Mg3HgSSe2Te (Cm)

Mg3HgSSe2Te was modelled from Hg4SSe2Te (I-42m) by replacing 75% of the Hg by Mg in an ordered pattern.

Method
Our DFT code relaxed the cell in r2SCAN, with our DFT code's soft PAW datasets, plane waves to 500 eV, Gaussian smearing of 0.02 eV. A copy was also relaxed with the hybrid HSE06 (VASP) and PBEsol (our DFT code).

Computing times, on virtual CPUs of a shared AMD EPYC server
Method | k-points | One run
r2SCAN (our DFT code) | 5×5×5 | 1.7 min on 1 CPU
PBEsol (our DFT code) | 5×5×5 | 70 s on 1 CPU
r2SCAN+rVV10 (VASP) | 5×5×5 | not given
HSE06 (VASP) | 3×3×3 | not given
sX-LDA (VASP) | 3×3×3 | not given
One run is the wall time to compute the 8-atom cell from scratch, at fixed geometry with those k-points, plus any analysis of its bands, orbitals and charges, which differs between methods. Semilocal runs correct the energies, forces and stresses of HSE06 (VASP) and sX-LDA (VASP) for a coarse k-mesh, and a single run's time leaves them out.

Spin-orbit coupling is left out of the properties listed below, though the crystal holds Hg and Te. The formation energy's elemental references include the S8 molecule. The HSE06 k-mesh is coarse, which can put its gap about 0.1 eV off.

Structure
The crystal is monoclinic (Cm). Its primitive cell in POSCAR format:
Mg3HgSSe2Te
1.0
-3.019 3.019 6.0236
3.0301 -3.0301 6.0347
3.031 3.0421 -6.0292
S Se Te Mg Hg
1 2 1 3 1
Direct
0.4941 0.5123 0
0.2363 0.7415 0.4858
0.7505 0.2557 0.5142
0.0136 0.9951 0
0.1438 0.5971 0
0.3959 0.4038 0.5457
0.8503 0.8581 0.4543
0.6155 0.1364 0

Properties
Property | Method and value
Band gap (eV) | r2SCAN gives 1.98, HSE06 gives 2.41, PBEsol gives 1.45
Formation energy (eV/atom) | r2SCAN gives −1.101, HSE06 gives −1.067, PBEsol gives −0.907
Volume per atom (Å³) | r2SCAN gives 27.69, HSE06 gives 27.63, PBEsol gives 27.33
Mean static permittivity | PBEsol gives 9.9
Bulk modulus (GPa) | PBEsol gives 47

In r2SCAN the gap is direct; the valence edge is mainly Te p and Se p.

Stability
At 0 K, r2SCAN finds no imaginary vibration at the zone centre. Its r2SCAN energy of mixing from Hg4SSe2Te and Mg4SSe2Te in the I-42m structure is +4 meV/atom.